Tetragonal SrNi2GaSi from first principles

This crystal was derived from SrPd2GaSi (P4/nmm) by replacing Pd by Ni.

Method
Structure relaxed by r2SCAN in our DFT code. Relaxed separately: the hybrid HSE06 (our DFT code), PBEsol (our DFT code) and the machine-learned potential SevenNet-0.

Computing times, on virtual CPUs of a shared AMD EPYC server
Method | k-points | One run
r2SCAN (our DFT code) | 8×8×3 | 46 s on 1 CPU
r2SCAN (VASP) | 8×8×3 | not given
PBEsol (our DFT code) | 8×8×3 | 27 s on 1 CPU
MS-B86bl (VASP) | 8×8×3 | not given
r2SCAN (our DFT code, second run) | 8×8×3 | 38 s on 1 CPU
HSE06 (our DFT code) | 8×8×3 | 49 s on 6 CPUs
SevenNet-0 | n/a | under 1 s on 1 CPU
One run is the wall time to compute the 10-atom cell from scratch, at fixed geometry with those k-points, plus any analysis of its bands, orbitals and charges, which differs between methods.

The properties listed below are for a state with no moment on Ni. HSE06 tends to make a metal's bands too wide and its moments too large, so a GGA is often nearer to measurement. The density of states is a broadened average over interpolated bands, and can be 20% or more from the value at the Fermi level itself.

Structure
The crystal is tetragonal (P4/nmm). Its primitive cell in POSCAR format:
SrNi2GaSi
1.0
4.138 0 0
0 4.138 0
0 0 9.8107
Si Ga Sr Ni
2 2 2 4
Direct
0.5 0 0.8884
0 0.5 0.1116
0 0 0.5
0.5 0.5 0.5
0.5 0 0.2442
0 0.5 0.7558
0 0 0
0.5 0.5 0
0.5 0 0.641
0 0.5 0.359

Properties
Formation energy (eV/atom): r2SCAN gives −0.474, HSE06 gives −0.452, PBEsol gives −0.508, SevenNet-0 gives −0.509
Volume per atom (Å³): r2SCAN gives 16.80, HSE06 gives 16.87, PBEsol gives 16.43, SevenNet-0 gives 17.23
Bulk modulus (GPa): SevenNet-0 gives 83
Density of states within 0.4 eV of E_F (states/eV per atom): r2SCAN gives 0.65, HSE06 gives 0.46, PBEsol gives 0.68

It has no band gap in r2SCAN. It has none in HSE06 either.

Stability
At 0 K, SevenNet-0 finds no imaginary vibration in a supercell of 40 atoms.